Computed properties of TiNb3W2Al2 (I4mm)

This crystal was modelled from Ti2WAl (P4/mmm) by replacing 75% of the Ti by Nb in an ordered pattern.

r2SCAN: meta-GGA DFT (our DFT code), gave the structure
PBEsol: plane-wave DFT (our DFT code), relaxed for itself
PET-OMAD-S: machine-learned potential, relaxed for itself
optB88-vdW: plane-wave DFT (VASP), at the r2SCAN geometry

Computing times, on virtual CPUs of a shared AMD EPYC server
Method | k-points | One run
r2SCAN (our DFT code) | 9×9×9 | 90 s on 1 CPU
PBEsol (our DFT code) | 9×9×9 | 50 s on 1 CPU
optB88-vdW (VASP) | 9×9×9 | not given
SCAN (VASP) | 9×9×9 | not given
rMS-RPBEl (VASP) | 9×9×9 | not given
PET-OMAD-S | n/a | under 1 s on 1 CPU
One run is the wall time to compute the 8-atom cell from scratch, at fixed geometry with those k-points, plus any analysis of its bands, orbitals and charges, which differs between methods.

The density of states is a broadened average over interpolated bands, and can be 20% or more from the value at the Fermi level itself.

data_TiNb3W2Al2
_symmetry_space_group_name_H-M 'I4mm'
_symmetry_Int_Tables_number 107
_cell_length_a 4.67
_cell_length_b 4.67
_cell_length_c 12.233
_cell_angle_alpha 90
_cell_angle_beta 90
_cell_angle_gamma 90
loop_
_atom_site_label
_atom_site_fract_x
_atom_site_fract_y
_atom_site_fract_z
Al1 0 0.5 0.2507
Nb1 0 0 0.122
Nb2 0 0 0.6216
Ti1 0 0 0.379
Nb3 0 0 0.8778
W1 0 0.5 0.499

Formation energy (eV/atom): r2SCAN gives −0.205, PBEsol gives −0.174, PET-OMAD-S gives −0.179
Volume per atom (Å³): r2SCAN gives 16.67, PBEsol gives 16.35, PET-OMAD-S gives 16.35
Bulk modulus (GPa): PBEsol gives 182, PET-OMAD-S gives 165
Density of states within 0.4 eV of E_F (states/eV per atom): r2SCAN gives 0.58, PBEsol gives 0.64, optB88-vdW gives 0.67
Shear modulus (GPa): PBEsol gives 84, PET-OMAD-S gives 72
Debye temperature from elasticity (K): PBEsol gives 391, PET-OMAD-S gives 360

It has no band gap in r2SCAN.

At 0 K, r2SCAN finds no imaginary vibration at the zone centre. Its r2SCAN energy of mixing from Ti2WAl and Nb2WAl in the P4/mmm structure is −19 meV/atom.